Relaxed structures: SnPbZr2O6

A uniaxial stress strained SnPbZr2O6 along [010]. Positive strain is tensile. Indices refer to the conventional cell of the ordered crystal (Pmm2). On the tetragonal axes of the simpler crystal in which Sn and Pb aren't told apart, [010] is of the type <100>. The atoms and the rest of the lattice relaxed, so that the only stress is the imposed one.

SnPbZr2O6 (Pmm2), -0.75% uniaxial strain along [010], relaxed in PBE (VASP):
{"group": "Pmm2", "cell": {"a": 4.131, "b": 8.242, "c": 4.372}, "sites": [["O", "1c", 0.5, 0, 0.5063], ["O", "1d", 0.5, 0.5, 0.5411], ["O", "2g", 0, 0.2635, 0.5212], ["O", "2h", 0.5, 0.2329, 0.9819], ["Pb", "1a", 0, 0, 0.883], ["Sn", "1b", 0, 0.5, 0.8244], ["Zr", "2h", 0.5, 0.2488, 0.4293]]}

SnPbZr2O6 (Pmm2), +0.75% uniaxial strain along [010], relaxed in PBE (VASP):
{"group": "Pmm2", "cell": {"a": 4.127, "b": 8.367, "c": 4.324}, "sites": [["O", "1c", 0.5, 0, 0.5018], ["O", "1d", 0.5, 0.5, 0.5369], ["O", "2g", 0, 0.2645, 0.5212], ["O", "2h", 0.5, 0.231, 0.9805], ["Pb", "1a", 0, 0, 0.8867], ["Sn", "1b", 0, 0.5, 0.8221], ["Zr", "2h", 0.5, 0.2481, 0.4343]]}

SnPbZr2O6 (Pmm2), +1.5% uniaxial strain along [010], relaxed in PBE (VASP):
{"group": "Pmm2", "cell": {"a": 4.123, "b": 8.429, "c": 4.305}, "sites": [["O", "1c", 0.5, 0, 0.4999], ["O", "1d", 0.5, 0.5, 0.5352], ["O", "2g", 0, 0.2651, 0.5212], ["O", "2h", 0.5, 0.2299, 0.9801], ["Pb", "1a", 0, 0, 0.8885], ["Sn", "1b", 0, 0.5, 0.8206], ["Zr", "2h", 0.5, 0.2478, 0.4364]]}

SnPbZr2O6 (Pmm2), +1.5% uniaxial strain along [010], other dimensions held, relaxed in PBE (VASP):
{"group": "Pmm2", "cell": {"a": 4.13, "b": 8.429, "c": 4.346}, "sites": [["O", "1c", 0.5, 0, 0.5028], ["O", "1d", 0.5, 0.5, 0.5347], ["O", "2g", 0, 0.2643, 0.5221], ["O", "2h", 0.5, 0.2303, 0.9834], ["Pb", "1a", 0, 0, 0.8847], ["Sn", "1b", 0, 0.5, 0.8178], ["Zr", "2h", 0.5, 0.2476, 0.4343]]}
